Relaxed structures: SnSe

Biaxial strain was applied to a sheet of SnSe in its plane. Positive strain is tensile. Only the atoms relaxed in the strained cells.

A sheet of SnSe, relaxed in PBEsol (VASP):
4
Lattice="4.2434 0 0 0 4.2384 0 0 0 16.0406" pbc="T T F"
Se 2.354 1.06 6.687
Sn 0.298 3.179 6.668
Sn 2.42 1.06 9.373
Se 0.232 3.179 9.353

A sheet of SnSe, relaxed in WC (GPAW):
4
Lattice="4.2438 0 0 0 4.2352 0 0 0 16.0406" pbc="T T F"
Se 2.354 1.059 6.69
Sn 0.298 3.176 6.665
Sn 2.42 1.059 9.375
Se 0.232 3.176 9.351

A sheet of SnSe, +1.5% biaxial strain in its plane, relaxed in PBEsol (VASP):
4
Lattice="4.305 0 0 0 4.2997 0 0 0 16.0406" pbc="T T F"
Se 2.334 1.075 6.69
Sn 0.357 3.225 6.673
Sn 2.509 1.075 9.368
Se 0.182 3.225 9.35

A sheet of SnSe, +1.5% biaxial strain in its plane, relaxed in WC (GPAW):
4
Lattice="4.3041 0 0 0 4.3004 0 0 0 16.0406" pbc="T T F"
Se 2.334 1.075 6.69
Sn 0.356 3.225 6.674
Sn 2.508 1.075 9.366
Se 0.182 3.225 9.351

A sheet of SnSe, +1.5% biaxial strain in its plane, relaxed in r2SCAN (VASP) (doubtful: it relaxed to a cell whose proportions differ from the given one's by over 8%):
4
Lattice="4.6776 0 0 0 4.2237 0 0 0 16.0406" pbc="T T F"
Sn 0.541 3.168 6.573
Se 2.383 1.056 6.816
Se 0.044 3.168 9.225
Sn 2.879 1.056 9.468

A sheet of SnSe, +1.5% biaxial strain in its plane, relaxed in LDA (CP2K):
4
Lattice="4.2965 0 0 0 4.2628 0 0 0 16.0406" pbc="T T F"
Se 2.315 1.066 6.712
Sn 0.371 3.197 6.682
Se 0.166 3.197 9.328
Sn 2.519 1.066 9.359

A sheet of SnSe, +3% biaxial strain in its plane, relaxed in PBEsol (VASP):
4
Lattice="4.3686 0 0 0 4.3633 0 0 0 16.0406" pbc="T T F"
Se 2.331 1.091 6.695
Sn 0.4 3.272 6.678
Se 0.147 3.272 9.346
Sn 2.584 1.091 9.362

A sheet of SnSe, +3% biaxial strain in its plane, relaxed in WC (GPAW):
4
Lattice="4.3677 0 0 0 4.364 0 0 0 16.0406" pbc="T T F"
Se 2.33 1.091 6.695
Sn 0.4 3.273 6.679
Se 0.146 3.273 9.345
Sn 2.584 1.091 9.362

A sheet of SnSe, +3% biaxial strain in its plane, relaxed in r2SCAN (VASP) (doubtful: it relaxed to a cell whose proportions differ from the given one's by over 8%):
4
Lattice="4.7467 0 0 0 4.2861 0 0 0 16.0406" pbc="T T F"
Sn 0.572 3.215 6.584
Se 2.395 1.072 6.819
Se 0.021 3.215 9.221
Sn 2.946 1.072 9.456

A sheet of SnSe, +3% biaxial strain in its plane, relaxed in LDA (CP2K):
4
Lattice="4.36 0 0 0 4.3258 0 0 0 16.0406" pbc="T T F"
Se 2.311 1.081 6.719
Sn 0.415 3.244 6.685
Se 0.131 3.244 9.322
Sn 2.595 1.081 9.355

A sheet of SnSe, +6% biaxial strain in its plane, relaxed in PBEsol (VASP):
4
Lattice="4.4958 0 0 0 4.4903 0 0 0 16.0406" pbc="T T F"
Se 2.329 1.123 6.715
Sn 0.481 3.368 6.683
Se 0.081 3.368 9.326
Sn 2.729 1.123 9.358

A sheet of SnSe, +6% biaxial strain in its plane, relaxed in WC (GPAW):
4
Lattice="4.4949 0 0 0 4.4911 0 0 0 16.0406" pbc="T T F"
Se 2.329 1.123 6.714
Sn 0.481 3.368 6.685
Se 0.081 3.368 9.326
Sn 2.728 1.123 9.355

A sheet of SnSe, +6% biaxial strain in its plane, relaxed in r2SCAN (VASP) (doubtful: it relaxed to a cell whose proportions differ from the given one's by over 8%):
4
Lattice="4.885 0 0 0 4.4109 0 0 0 16.0406" pbc="T T F"
Sn 0.636 3.308 6.601
Se 2.417 1.103 6.835
Se 4.86 3.308 9.206
Sn 3.079 1.103 9.439

A sheet of SnSe, +6% biaxial strain in its plane, relaxed in LDA (CP2K):
4
Lattice="4.487 0 0 0 4.4518 0 0 0 16.0406" pbc="T T F"
Se 2.316 1.113 6.737
Sn 0.489 3.339 6.69
Se 0.072 3.339 9.303
Sn 2.732 1.113 9.35
